Crystal record: LiPTeO6 (Imma)

This crystal was modelled from LiSbWO6 (Imma) by replacing Sb by Bi, then replacing W by Te, then replacing Bi by P.

Method
r2SCAN: meta-GGA DFT (our DFT code), gave the structure
HSE06@PBE: hybrid DFT (GPAW), at the r2SCAN geometry
PBEsol: plane-wave DFT (our DFT code), relaxed for itself

Computing times, on virtual CPUs of a shared Intel Xeon (Granite Rapids) server
Method | k-points | One run
r2SCAN (our DFT code) | 4×4×4 | 1.7 min on 1 CPU
r2SCAN (VASP) | 4×4×4 | not given
PBEsol (our DFT code) | 4×4×4 | 79 s on 1 CPU
r2SCAN+D3(BJ)-ATM (our DFT code) | 4×4×4 | 54 s on 1 CPU
HSE06@PBE (GPAW) | 2×2×2 | not given
One run is the wall time to compute the 18-atom cell from scratch, at fixed geometry with those k-points, plus any analysis of its bands, orbitals and charges, which differs between methods.

Spin-orbit coupling is left out of the properties listed below, though the crystal holds Te. The formation energy's elemental references include orthorhombic P.

Structure
The crystal is orthorhombic (Imma). Its primitive cell in extended XYZ format, in Å:
18
Lattice="-3.1836 3.4816 4.6695 3.1836 -3.4816 4.6695 3.1836 3.4816 -4.6695" pbc="T T T"
Li 0 0 4.669
Li 3.184 0 0
O 1.459 2.977 -1.141
O 0 1.741 6.659
O 3.184 1.741 -1.99
O 1.725 0.505 5.811
O 1.459 3.987 1.141
O 4.908 -0.505 1.141
O -1.725 3.987 3.528
O 1.725 -0.505 3.528
O 3.184 1.741 3.815
O 1.459 -0.505 1.141
O 1.725 3.987 3.528
O 0 1.741 0.854
P 1.592 1.741 -2.335
P 1.592 -1.741 2.335
Te 0 3.482 0
Te 0 0 0

Properties
Property | Method and value
Band gap (eV) | r2SCAN gives 2.56, HSE06@PBE gives 3.61, PBEsol gives 1.85
Formation energy (eV/atom) | r2SCAN gives −1.565, PBEsol gives −1.535
Volume per atom (Å³) | r2SCAN gives 11.50, PBEsol gives 11.59
Mean static permittivity | PBEsol gives 12.6
Bulk modulus (GPa) | PBEsol gives 148

In r2SCAN the gap is indirect; the valence edge is mainly O p; the conduction edge is mainly O p and Te s.

Stability
At 0 K, PBEsol finds no imaginary vibration at the zone centre.